Tetragonal InAl2N2Sb from first principles

InAl2N2Sb was modelled from InAl2P2Sb (I-4m2; itself made from AlP by substitution) by replacing P by N.

We optimised the atoms and lattice with plane-wave PBEsol in VASP, keeping the symmetry. For comparison we relaxed it with the machine-learned potential PET-OMAD-S.

Computing times, on virtual CPUs of a shared server
Method | k-points | One run
PBEsol (VASP) | 10×10×10 | 2.4 min on 1 CPU
PET-OMAD-S | n/a | under 1 s on 1 CPU
One run is the wall time to compute the 6-atom cell from scratch, at fixed geometry with those k-points, plus any analysis of its bands, orbitals and charges, which differs between methods.

The density of states is a broadened average over interpolated bands, and can be 20% or more from the value at the Fermi level itself. PBEsol: This metal's shear constants change too much with the k-mesh or smearing to give.

Property | PBEsol | PET-OMAD-S
Formation energy (eV/atom) | −0.227 | −0.232
Volume per atom (Å³) | 16.97 | 16.95
Bulk modulus (GPa) | 104 | 105
Density of states at E_F (states/eV per atom) | 0.36 | n/a
Highest phonon at Γ (cm⁻¹) | 647 | 583

It has no band gap in PBEsol.

At 0 K, PET-OMAD-S finds no imaginary vibration in a supercell of 24 atoms.

The crystal is tetragonal (I-4m2). Its primitive cell in fractional coordinates:
a, b, c = 3.441, 3.441, 8.936 Å; α, β, γ = 101.1°, 78.9°, 90°
Al 0.8715 0.1285 0.257
Al 0.1285 0.8715 0.743
N 0.5794 0.9206 0.8411
N 0.9206 0.5794 0.1589
In 0.5 0.5 0
Sb 0.25 0.25 0.5